Relaxed structures: WMoS3Se

Sheets with different numbers of (001) layers were taken from layered WMoS3Se, stacked as in the bulk. Indices refer to the conventional cell of the ordered crystal (P2/m). Each sheet stands free in vacuum, and its atoms and in-plane lattice relaxed.

WMoS3Se (P2/m), relaxed in HSE06+D3 (VASP):
{"group": "P2/m", "cell": {"a": 5.488, "b": 3.169, "c": 12.714, "beta": 90.45}, "sites": [["Mo", "2n", 0.161, 0.5, 0.7547], ["S", "2m", 0.3319, 0, 0.8746], ["S", "2n", 0.1692, 0.5, 0.1232], ["S", "2n", 0.1729, 0.5, 0.3662], ["Se", "2m", 0.3258, 0, 0.6208], ["W", "2m", 0.3362, 0, 0.2451]]}

WMoS3Se (P2/m), relaxed in rVV10 (our DFT code):
{"group": "P2/m", "cell": {"a": 5.624, "b": 3.248, "c": 12.662, "beta": 90.54}, "sites": [["Mo", "2n", 0.16, 0.5, 0.7558], ["S", "2m", 0.3318, 0, 0.8781], ["S", "2n", 0.1704, 0.5, 0.1195], ["S", "2n", 0.1748, 0.5, 0.3676], ["Se", "2m", 0.3245, 0, 0.6181], ["W", "2m", 0.3372, 0, 0.244]]}

WMoS3Se (P2/m), relaxed in r2SCAN+D3(BJ) (our DFT code):
{"group": "P2/m", "cell": {"a": 5.54, "b": 3.199, "c": 12.579, "beta": 90.46}, "sites": [["Mo", "2n", 0.1607, 0.5, 0.7555], ["S", "2m", 0.332, 0, 0.877], ["S", "2n", 0.1701, 0.5, 0.1208], ["S", "2n", 0.1737, 0.5, 0.367], ["Se", "2m", 0.3258, 0, 0.6196], ["W", "2m", 0.3366, 0, 0.2444]]}

A sheet of WMoS3Se (P2/m), 1 layer, relaxed in HSE06+D3 (VASP):
6
Lattice="3.1721 0 0 0 5.4936 0 0 0 16.323" pbc="T T F"
S 1.586 0.917 6.527
S 0 3.661 6.558
W 0 1.824 8.078
Mo 1.586 4.586 8.083
S 1.586 0.917 9.618
Se 0 3.664 9.787

A sheet of WMoS3Se (P2/m), 1 layer, relaxed in rVV10 (our DFT code):
6
Lattice="3.2454 0 0 0 5.6201 0 0 0 16.323" pbc="T T F"
S 1.623 0.941 6.498
S 0 3.742 6.531
W 0 1.865 8.075
Mo 1.623 4.692 8.082
S 1.623 0.941 9.641
Se 0 3.746 9.824

A sheet of WMoS3Se (P2/m), 1 layer, relaxed in r2SCAN+D3(BJ) (our DFT code):
6
Lattice="3.2026 0 0 0 5.5468 0 0 0 16.323" pbc="T T F"
S 1.601 0.929 6.524
S 0 3.693 6.554
W 0 1.841 8.078
Mo 1.601 4.631 8.084
S 1.601 0.929 9.62
Se 0 3.697 9.792

A sheet of WMoS3Se (P2/m), 2 layers, relaxed in HSE06+D3 (VASP):
12
Lattice="3.1707 0 0 0 5.4907 0 0 0 22.6362" pbc="T T F"
S 1.585 0.917 6.506
S 0 3.658 6.535
W 0 1.822 8.058
Mo 1.585 4.583 8.061
S 1.585 0.914 9.597
Se 0 3.664 9.765
Se 0 1.709 12.871
S 1.585 4.459 13.039
Mo 1.585 0.79 14.575
W 0 3.551 14.578
S 0 1.716 16.101
S 1.585 4.456 16.13

A sheet of WMoS3Se (P2/m), 2 layers, relaxed in rVV10 (our DFT code):
12
Lattice="3.2466 0 0 0 5.6215 0 0 0 22.6362" pbc="T T F"
S 1.623 0.942 6.493
S 0 3.741 6.523
W 0 1.865 8.07
Mo 1.623 4.692 8.073
S 1.623 0.938 9.636
Se 0 3.75 9.817
Se 0 1.751 12.819
S 1.623 4.564 13.001
Mo 1.623 0.81 14.564
W 0 3.636 14.566
S 0 1.76 16.113
S 1.623 4.56 16.144

A sheet of WMoS3Se (P2/m), 2 layers, relaxed in r2SCAN+D3(BJ) (our DFT code):
12
Lattice="3.2009 0 0 0 5.5432 0 0 0 22.6362" pbc="T T F"
S 1.6 0.926 6.539
S 0 3.687 6.568
W 0 1.837 8.094
Mo 1.6 4.624 8.097
S 1.6 0.922 9.636
Se 0 3.694 9.806
Se 0 1.73 12.83
S 1.6 4.502 13
Mo 1.6 0.801 14.54
W 0 3.588 14.542
S 0 1.738 16.069
S 1.6 4.498 16.097
